Crystal record: Y2ScAlN4 (Pm)

Y2ScAlN4 was built from In2GaAlN4 (Pm; itself made from GaN by substitution) by replacing Ga by Sc, then replacing In by Y.

Quantum ESPRESSO relaxed the cell in PBEsol, with PseudoDojo 0.4.1 norm-conserving PBEsol pseudopotentials, cutoffs of 80 Ry for the orbitals and 320 Ry for the density, and Gaussian smearing of 0.02 eV. That geometry also served for the hybrid r2SCANh (VASP). A copy was also relaxed with the machine-learned potential PET-OMat-S.

Computing times, on virtual CPUs of a shared server
Method | k-points | One run
PBEsol (Quantum ESPRESSO) | 4×7×4 | 2.6 min on 4 CPUs
mBJ (VASP) | 4×7×4 | not given
r2SCANh (VASP) | 3×4×3 | not given
PET-OMat-S | n/a | under 1 s on 1 CPU
One run is the wall time to compute the 8-atom cell from scratch, at fixed geometry with those k-points, plus any analysis of its bands, orbitals and charges, which differs between methods.

The r2SCANh k-mesh misses a band edge, which was reached by a step of 0.14 eV along the PBEsol bands.

data_Y2ScAlN4
_symmetry_space_group_name_H-M 'Pm'
_symmetry_Int_Tables_number 6
_cell_length_a 6.046
_cell_length_b 3.469
_cell_length_c 6.08
_cell_angle_alpha 90
_cell_angle_beta 109.42
_cell_angle_gamma 90
loop_
_atom_site_label
_atom_site_fract_x
_atom_site_fract_y
_atom_site_fract_z
N1 0.3816 0 0.143
N2 0.8813 0 0.5998
N3 0.8869 0.5 0.1598
N4 0.3506 0.5 0.6027
Al1 0.0011 0.5 0.495
Sc1 0.496 0 0.4964
Y1 0.0015 0 0.0028
Y2 0.5011 0.5 0.0006

At 0 K, PET-OMat-S finds no imaginary vibration in a supercell of 64 atoms.

Band gap (eV): PBEsol gives 1.75, r2SCANh gives 2.89
Formation energy (eV/atom): PBEsol gives −1.434, PET-OMat-S gives −1.379
Volume per atom (Å³): PBEsol gives 15.03, PET-OMat-S gives 15.48
Bulk modulus (GPa): PET-OMat-S gives 124
Harmonic-mean electron mass (m_e): PBEsol gives 0.354

In PBEsol the gap is indirect; the valence edge is mainly N p.